MgBF5 (C2/c)

This crystal was modelled from ZnBF5 (C2/c) by replacing Zn by Mg. Relaxed with PBEsol (VASP) in place of PBEsol (our DFT code), this cell has proportions that differ by 7%, so its geometry is uncertain.

The geometry is from r2SCAN (our DFT code, 500 eV cutoff) under symmetry constraints. Single-point runs followed with the hybrid HSE06 (our DFT code). Values from PBEsol (our DFT code) and the machine-learned potential SevenNet-0 follow a separate relaxation.

Computing times, on virtual CPUs of a shared AMD EPYC server
Method | k-points | One run
r2SCAN (our DFT code) | 5×5×4 | 46 s on 1 CPU
PBEsol (our DFT code) | 5×5×4 | 33 s on 1 CPU
MS1 (VASP) | 5×5×4 | not given
r2SCAN (our DFT code, second run) | 5×5×4 | 20 s on 1 CPU
HSE06 (our DFT code) | 3×3×2 | 37 s on 1 CPU
SevenNet-0 | n/a | under 1 s on 1 CPU
One run is the wall time to compute the 14-atom cell from scratch, at fixed geometry with those k-points, plus any analysis of its bands, orbitals and charges, which differs between methods. Semilocal runs correct the energies, forces and stresses of HSE06 (our DFT code) for a coarse k-mesh, and a single run's time leaves them out.

The HSE06 k-mesh is coarse, which can put its gap about 0.05 eV off.

Property | Method and value
Band gap (eV) | r2SCAN gives 8.48, HSE06 gives 9.92, PBEsol gives 7.48
Formation energy (eV/atom) | r2SCAN gives −3.392, PBEsol gives −3.165, SevenNet-0 gives −3.123
Volume per atom (Å³) | r2SCAN gives 11.62, PBEsol gives 12.44, SevenNet-0 gives 12.50
Mean static permittivity | r2SCAN gives 4.0, PBEsol gives 4.1
Bulk modulus (GPa) | SevenNet-0 gives 31
Harmonic-mean electron mass (m_e) | r2SCAN gives 0.611, HSE06 gives 0.609, PBEsol gives 0.627

In r2SCAN the gap is nearly direct; the valence edge is mainly F p; the conduction edge is mainly Mg s and F s. In VASP, PBEsol gives a volume per atom of 11.94 Å³ (while in our DFT code it gives 12.44 Å³).

At 0 K, r2SCAN finds no imaginary vibration at the zone centre, though PBEsol finds almost no stiffness against one strain.

data_MgBF5
_symmetry_space_group_name_H-M 'C2/c'
_symmetry_Int_Tables_number 15
_cell_length_a 7.328
_cell_length_b 7.1
_cell_length_c 7.191
_cell_angle_alpha 90
_cell_angle_beta 119.58
_cell_angle_gamma 90
loop_
_atom_site_label
_atom_site_fract_x
_atom_site_fract_y
_atom_site_fract_z
B1 0 0.6113 0.25
F1 0 0.0766 0.25
F2 0.4949 0.225 0.0874
F3 0.3214 0.002 0.6637
Mg1 0 0 0

Mg has 6 F at 1.88 to 2.06 Å; B has 4 F at 1.39 to 1.41 Å.